Relaxed structures: WV2MoO10

Sheets with different numbers of (001) layers were taken from layered WV2MoO10, stacked as in the bulk. Each sheet stands free in vacuum, and its atoms and in-plane lattice relaxed.

A sheet of WV2MoO10 (P-4), 1 layer, spin-polarized, relaxed in PBE+D3(BJ) (GPAW):
14
Lattice="6.5188 0 0 0 6.5188 0 0 0 19.3089" pbc="T T F"
O 3.259 0 6.456
V 3.259 0 8.03
O 1.404 0.366 8.618
O 3.616 1.859 8.63
O 2.902 4.66 8.63
O 5.115 6.153 8.618
W 0 0 9.654
Mo 3.259 3.259 9.654
O 6.153 1.404 10.69
O 1.859 2.902 10.679
O 4.66 3.616 10.679
O 0.366 5.115 10.69
V 0 3.259 11.279
O 0 3.259 12.853

A sheet of WV2MoO10 (P-4), 2 layers, spin-polarized, relaxed in PBE+D3(BJ) (GPAW):
28
Lattice="6.5533 0 0 0 6.5533 0 0 0 24.0476" pbc="T T F"
O 3.277 0 6.663
V 3.277 0 8.235
O 1.388 0.333 8.721
O 3.602 1.893 8.738
O 2.952 4.66 8.738
O 5.166 6.221 8.721
W 0 0 9.776
Mo 3.277 3.277 9.779
O 6.226 1.43 10.8
O 1.85 2.955 10.791
O 4.704 3.598 10.791
O 0.327 5.123 10.8
O 3.277 0 11.074
V 0 3.277 11.37
V 3.277 0 12.678
O 0 3.277 12.973
O 1.43 0.327 13.247
O 5.123 6.226 13.247
O 3.598 1.85 13.256
O 2.955 4.704 13.256
W 0 0 14.271
Mo 3.277 3.277 14.268
O 6.221 1.388 15.326
O 1.893 2.952 15.31
O 4.66 3.602 15.31
O 0.333 5.166 15.326
V 0 3.277 15.812
O 0 3.277 17.385
